PbBiO3 (Pm-3m)

The starting structure is that of BaBiO3 (Fm-3m), with Ba replaced by Pb.

VASP relaxed the cell in PBEsol, with PBE PAW potentials (O, Pb_d, Bi_d), a 520 eV cutoff, Gaussian smearing of 0.1 eV. A copy was also relaxed with the machine-learned potential SevenNet-l3i5.

Computing times, on virtual CPUs of a shared server
Method | k-points | One run
PBEsol (VASP) | 7×7×7 | 2.1 min on 1 CPU
r2SCAN (VASP) | 7×7×7 | 3.8 min on 1 CPU
HSE06 (VASP) | 4×4×4 | 5.2 min on 8 CPUs
SevenNet-l3i5 | n/a | 1.3 s on 1 CPU
One run is the wall time to compute the 10-atom cell from scratch, at fixed geometry with those k-points, plus any analysis of its bands, orbitals and charges, which differs between methods.

A machine-learned potential finds that this structure, once disturbed, distorts and gains at least 143 meV per atom. The density of states is a broadened average over interpolated bands, and can be 20% or more from the value at the Fermi level itself.

{"space_group": "Pm-3m (No. 221)", "abc_angstrom": [4.314, 4.314, 4.314], "angles": [90, 90, 90], "sites": [["O", "3d", 0, 0, 0.5], ["Pb", "1b", 0.5, 0.5, 0.5], ["Bi", "1a", 0, 0, 0]]}

Property | Method and value
Formation energy (eV/atom) | PBEsol gives −0.968
Volume per atom (Å³) | PBEsol gives 16.05, SevenNet-l3i5 gives 16.68
Bulk modulus (GPa) | PBEsol gives 125, SevenNet-l3i5 gives 110
Density of states within 0.4 eV of E_F (states/eV per atom) | PBEsol gives 0.15
Shear modulus (GPa) | PBEsol gives 49, SevenNet-l3i5 gives 43
Debye temperature from elasticity (K) | PBEsol gives 298, SevenNet-l3i5 gives 281

It has no band gap in PBEsol, and the states at the Fermi level are mainly O p and Bi s.

At 0 K, SevenNet-l3i5 finds it unstable, with imaginary vibration at the zone centre (down to 224i cm⁻¹).